NaZnAsO4 (I-4)

This crystal was derived from NaMgAsO4 (I-4) by replacing Mg by Zn.

Structure relaxed by r2SCAN in the program VASP. Also run on that structure: the hybrid HSE06 (VASP).

Computing times, on virtual CPUs of a shared Intel Xeon server
Method | k-points | One run
r2SCAN (VASP) | 7×7×7 | 4.3 min on 2 CPUs
SCAN (VASP) | 7×7×7 | 7.9 min on 2 CPUs
HSE06 (VASP) | 4×4×4 | 5.5 min on 16 CPUs
HSE12s (VASP) | 4×4×4 | 4.8 min on 16 CPUs
HSE06+BSE (VASP) | 7×7×7 | 26 min on 16 CPUs
One run is the wall time to compute the 7-atom cell from scratch, at fixed geometry with those k-points, plus any analysis of its bands, orbitals and charges, which differs between methods. The time of a method with +BSE in its name includes its semilocal bands and screening, but not the run whose gap it borrows.

For the thermal conductivity, force constants were fitted to randomly displaced supercells, with k-meshes of their own, for the phonons' Boltzmann equation with three-phonon, four-phonon and isotope scattering. The crystal is perfect, ordered and at its 0 K volume, and conduction and scattering by electrons are left out. With r2SCAN or PBEsol, half of about 90 measured crystals came within a fifth and nine in ten within a factor of 2, not counting the softest and most anharmonic, for which no value is given. Heat that tunnels between modes is added, by Wigner's formula. Where no program gave Born charges under r2SCAN, PBEsol's were used, which in eleven tests changed a value by up to 4%. Where vibrations are sensitive to thermal motion, as here, PBEsol has typically come out a sixth too low. A learned potential lacks long-range dipole forces, and is typically 10 to 25% from DFT.

{"space_group": "I-4 (No. 82)", "abc_angstrom": [5.239, 5.239, 7.574], "angles": [90, 90, 90], "sites": [["O", "8g", 0.3377, 0.2171, 0.1267], ["Na", "2a", 0, 0, 0], ["Zn", "2b", 0, 0, 0.5], ["As", "2d", 0.5, 0, 0.25]]}

Band gap (eV): r2SCAN gives 3.72, HSE06 gives 5.04
Formation energy (eV/atom): r2SCAN gives −1.714
Volume per atom (Å³): r2SCAN gives 14.85
Mean lattice thermal conductivity at 300 K (W/(m K)): r2SCAN gives 3.05

In r2SCAN the gap is indirect; the valence edge is mainly O p. The machine-learned potential PET-OMat-S+D3(BJ) disagrees on the mean lattice thermal conductivity at 300 K, giving 4.14 W/(m K). TASK in the program GPAW has no result, as it didn't converge within the allowed steps. Excitons were added by the Bethe-Salpeter equation (HSE06+BSE, in VASP), on PBEsol bands moved rigidly to the gap of HSE06. In tests, such excitons' binding energies lay up to 35% above those of published calculations. The ions are held still. In a polar crystal their screening weakens the real binding, at times severalfold if it is well under 1 eV. The equation's k-mesh and limited bands can put its refractive index 5% off, or 10% near the absorption edge. HSE06's gap is often 1 to 3 eV too narrow in a wide-gap crystal, and about 1 eV in a thin film, which puts the excitons too low by as much, and an index up to 15% too high. In HSE06+BSE, the lowest direct exciton's binding energy is 0.88 eV, the lowest bright exciton's energy is 4.39 eV and the mean refractive index at 589 nm is 1.75. The binding energy counts from the smallest direct gap, and that exciton is bright.

At 0 K, PBEsol in the program VASP finds no imaginary vibration at the zone centre.